Relaxed structures: SrAl2O4

Biaxial strain was applied to SrAl2O4 in the (010) plane. Positive strain is tensile. Indices refer to the conventional cell of the ordered crystal (C2). The atoms and the rest of the lattice relaxed, so that the only stress is the imposed one.

SrAl2O4 (C2), relaxed in r2SCAN:
{"group": "C2", "cell": {"a": 8.975, "b": 5.068, "c": 8.501, "beta": 93.65}, "sites": [["Al", "4c", 0.1659, 0.4785, 0.5529], ["Al", "4c", 0.1671, 0.5325, 0.9437], ["O", "2a", 0, 0.6707, 0], ["O", "2b", 0, 0.303, 0.5], ["O", "4c", 0.1667, 0.6115, 0.7434], ["O", "4c", 0.1736, 0.1894, 0.9698], ["O", "4c", 0.1868, 0.7492, 0.4294], ["Sr", "4c", 0.0126, 0.9986, 0.2413]]}

SrAl2O4 (C2), -1.5% biaxial strain in the (010) plane, relaxed in r2SCAN:
{"group": "C2", "cell": {"a": 8.84, "b": 5.133, "c": 8.374, "beta": 93.65}, "sites": [["Al", "4c", 0.1675, 0.4752, 0.5518], ["Al", "4c", 0.1683, 0.5339, 0.9441], ["O", "2a", 0, 0.6748, 0], ["O", "2b", 0, 0.2997, 0.5], ["O", "4c", 0.172, 0.6156, 0.7421], ["O", "4c", 0.1726, 0.1949, 0.9679], ["O", "4c", 0.1869, 0.7421, 0.4259], ["Sr", "4c", 0.0096, 0.9976, 0.2425]]}

SrAl2O4 (C2), -1.5% biaxial strain in the (010) plane, relaxed in PBEsol:
{"group": "C2", "cell": {"a": 8.833, "b": 5.131, "c": 8.343, "beta": 93.77}, "sites": [["Al", "4c", 0.1678, 0.4741, 0.5512], ["Al", "4c", 0.1686, 0.5346, 0.9442], ["O", "2a", 0, 0.6785, 0], ["O", "2b", 0, 0.2949, 0.5], ["O", "4c", 0.1709, 0.1939, 0.9663], ["O", "4c", 0.173, 0.6212, 0.7415], ["O", "4c", 0.186, 0.7402, 0.4226], ["Sr", "4c", 0.0097, 0.996, 0.2424]]}

SrAl2O4 (C2), -0.75% biaxial strain in the (010) plane, relaxed in r2SCAN:
{"group": "C2", "cell": {"a": 8.907, "b": 5.101, "c": 8.437, "beta": 93.65}, "sites": [["Al", "4c", 0.1667, 0.4769, 0.5524], ["Al", "4c", 0.1677, 0.5331, 0.9439], ["O", "2a", 0, 0.6727, 0], ["O", "2b", 0, 0.3013, 0.5], ["O", "4c", 0.1693, 0.6136, 0.7428], ["O", "4c", 0.1731, 0.1921, 0.9688], ["O", "4c", 0.1868, 0.7458, 0.4278], ["Sr", "4c", 0.0111, 0.9981, 0.2419]]}

SrAl2O4 (C2), -0.75% biaxial strain in the (010) plane, relaxed in PBEsol:
{"group": "C2", "cell": {"a": 8.901, "b": 5.099, "c": 8.406, "beta": 93.77}, "sites": [["Al", "4c", 0.1669, 0.4758, 0.5518], ["Al", "4c", 0.168, 0.5338, 0.9441], ["O", "2a", 0, 0.6764, 0], ["O", "2b", 0, 0.2966, 0.5], ["O", "4c", 0.1702, 0.6193, 0.7422], ["O", "4c", 0.1713, 0.1909, 0.9673], ["O", "4c", 0.1859, 0.744, 0.4245], ["Sr", "4c", 0.0112, 0.9963, 0.2417]]}

SrAl2O4 (C2), +0.75% biaxial strain in the (010) plane, relaxed in r2SCAN:
{"group": "C2", "cell": {"a": 9.042, "b": 5.035, "c": 8.565, "beta": 93.65}, "sites": [["Al", "4c", 0.1652, 0.4799, 0.5535], ["Al", "4c", 0.1666, 0.532, 0.9434], ["O", "2a", 0, 0.6688, 0], ["O", "2b", 0, 0.3047, 0.5], ["O", "4c", 0.1642, 0.6093, 0.7439], ["O", "4c", 0.174, 0.1869, 0.9709], ["O", "4c", 0.1868, 0.7525, 0.431], ["Sr", "4c", 0.014, 0.9991, 0.2408]]}

SrAl2O4 (C2), +0.75% biaxial strain in the (010) plane, relaxed in PBEsol:
{"group": "C2", "cell": {"a": 9.035, "b": 5.031, "c": 8.533, "beta": 93.77}, "sites": [["Al", "4c", 0.1654, 0.4789, 0.553], ["Al", "4c", 0.1668, 0.5327, 0.9436], ["O", "2a", 0, 0.6727, 0], ["O", "2b", 0, 0.2998, 0.5], ["O", "4c", 0.1647, 0.6151, 0.7433], ["O", "4c", 0.1723, 0.1856, 0.9695], ["O", "4c", 0.186, 0.7508, 0.4277], ["Sr", "4c", 0.0141, 0.9971, 0.2405]]}

SrAl2O4 (C2), +1.5% biaxial strain in the (010) plane, relaxed in r2SCAN:
{"group": "C2", "cell": {"a": 9.109, "b": 5.0, "c": 8.629, "beta": 93.65}, "sites": [["Al", "4c", 0.1645, 0.4812, 0.554], ["Al", "4c", 0.166, 0.5317, 0.9431], ["O", "2a", 0, 0.6672, 0], ["O", "2b", 0, 0.3062, 0.5], ["O", "4c", 0.1616, 0.607, 0.7443], ["O", "4c", 0.1745, 0.1845, 0.9722], ["O", "4c", 0.187, 0.7555, 0.4323], ["Sr", "4c", 0.0155, 0.9999, 0.2402]]}

SrAl2O4 (C2), +1.5% biaxial strain in the (010) plane, relaxed in PBEsol:
{"group": "C2", "cell": {"a": 9.102, "b": 4.996, "c": 8.597, "beta": 93.77}, "sites": [["Al", "4c", 0.1646, 0.4803, 0.5535], ["Al", "4c", 0.1662, 0.5324, 0.9433], ["O", "2a", 0, 0.6711, 0], ["O", "2b", 0, 0.3013, 0.5], ["O", "4c", 0.1619, 0.6128, 0.7437], ["O", "4c", 0.1727, 0.1831, 0.9708], ["O", "4c", 0.1861, 0.7539, 0.429], ["Sr", "4c", 0.0154, 0.9977, 0.2399]]}

SrAl2O4 (C2), +1.5% biaxial strain in the (010) plane, other dimensions held, relaxed in r2SCAN:
{"group": "C2", "cell": {"a": 9.109, "b": 5.068, "c": 8.629, "beta": 93.65}, "sites": [["Al", "4c", 0.165, 0.4832, 0.5538], ["Al", "4c", 0.1664, 0.5297, 0.9436], ["O", "2a", 0, 0.6643, 0], ["O", "2b", 0, 0.311, 0.5], ["O", "4c", 0.1634, 0.6056, 0.7448], ["O", "4c", 0.1756, 0.186, 0.9708], ["O", "4c", 0.1866, 0.759, 0.435], ["Sr", "4c", 0.0131, 0.9954, 0.2413]]}

SrAl2O4 (C2), +1.5% biaxial strain in the (010) plane, other dimensions held, relaxed in PBEsol:
{"group": "C2", "cell": {"a": 9.102, "b": 5.065, "c": 8.597, "beta": 93.77}, "sites": [["Al", "4c", 0.1651, 0.4823, 0.5534], ["Al", "4c", 0.1667, 0.5303, 0.9438], ["O", "2a", 0, 0.6682, 0], ["O", "2b", 0, 0.3062, 0.5], ["O", "4c", 0.1637, 0.6114, 0.7443], ["O", "4c", 0.1739, 0.1846, 0.9692], ["O", "4c", 0.1857, 0.7576, 0.4319], ["Sr", "4c", 0.0129, 0.9931, 0.2411]]}
